Computed properties of PdNiSb4 (P4/mmm)

This crystal was built from PdAuSn4 (P4/mmm) by replacing Sn by Sb, then replacing Au by Ag, then replacing Ag by Ni.

How was it computed?
r2SCAN: meta-GGA DFT (VASP), gave the structure
HSE06: hybrid DFT (VASP), at the r2SCAN geometry
PBEsol: plane-wave DFT (VASP), relaxed for itself
SevenNet-l3i5: machine-learned potential, relaxed for itself

Computing times, on virtual CPUs of a shared AMD EPYC server
Method | k-points | One run
r2SCAN (VASP) | 8×8×6 | 4.7 min on 1 CPU
PBEsol (VASP) | 8×8×6 | 88 s on 1 CPU
r2SCAN+rVV10 (VASP) | 8×8×6 | 7 min on 1 CPU
TM (VASP) | 8×8×6 | 4 min on 2 CPUs
HSE06 (VASP) | 8×8×6 | 12 min on 16 CPUs
SevenNet-l3i5 | n/a | under 1 s on 1 CPU
One run is the wall time to compute the 6-atom cell from scratch, at fixed geometry with those k-points, plus any analysis of its bands, orbitals and charges, which differs between methods. HSE06 (VASP) takes its exact exchange from every second k-point along each axis.

The properties listed below are for a state with no moment on Ni. HSE06 tends to make a metal's bands too wide and its moments too large, so a GGA is often nearer to measurement. The density of states is a broadened average over interpolated bands, and can be 20% or more from the value at the Fermi level itself.

Where are the atoms?
data_PdNiSb4
_symmetry_space_group_name_H-M 'P4/mmm'
_symmetry_Int_Tables_number 123
_cell_length_a 4.57
_cell_length_b 4.57
_cell_length_c 6.531
_cell_angle_alpha 90
_cell_angle_beta 90
_cell_angle_gamma 90
loop_
_atom_site_label
_atom_site_fract_x
_atom_site_fract_y
_atom_site_fract_z
Pd1 0 0 0
Sb1 0 0.5 0.26
Ni1 0.5 0.5 0.5

What is known of its stability?
At 0 K, SevenNet-l3i5 finds it unstable, with imaginary vibration at the zone centre (down to 64i cm⁻¹).

What does the calculation predict?
Property | Method and value
Formation energy (eV/atom) | r2SCAN gives −0.112, PBEsol gives −0.190, SevenNet-l3i5 gives −0.163
Volume per atom (Å³) | r2SCAN gives 22.73, PBEsol gives 22.17, SevenNet-l3i5 gives 23.25
Density of states at E_F (states/eV per atom) | r2SCAN gives 0.30, HSE06 gives 0.23, PBEsol gives 0.32

It has no band gap in r2SCAN. It has none in HSE06 either.